Computed properties of ZrPt2Se6 (P-3m1)

This crystal was built from TiPt2Se6 (P-3m1; itself made from PtSe2 by substitution) by replacing Ti by Zr.

Structure relaxed by PBE+D3(BJ) in the program VASP.

Computing times, on virtual CPUs of a shared server
Method | k-points | One run
PBE+D3(BJ) (VASP) | 11×11×2 | 3.9 min on 1 CPU
revTPSS (VASP) | 11×11×2 | 9.2 min on 2 CPUs
One run is the wall time to compute the 9-atom cell from scratch, at fixed geometry with those k-points, plus any analysis of its bands, orbitals and charges, which differs between methods.

The density of states is a broadened average over interpolated bands, and can be 20% or more from the value at the Fermi level itself.

Trigonal, P-3m1 (No. 164), with a = 3.742 Å, c = 15.902 Å
Zr 1a (0, 0, 0)
Se 2d (1/3, 2/3, 0.2653), 2d (2/3, 1/3, 0.1011), 2d (2/3, 1/3, 0.4279)
Pt 2c (0, 0, 0.3471)

Method | Formation energy (eV/atom) | Volume per atom (Å³) | Density of states at E_F (states/eV per atom)
PBE+D3(BJ) | −0.697 | 21.43 | 0.16

It has no band gap in PBE+D3(BJ), and the states at the Fermi level are mainly Se p and Zr d. The tight-binding model GFN1-xTB disagrees on the density of states at E_F, giving 0.42 states/eV per atom.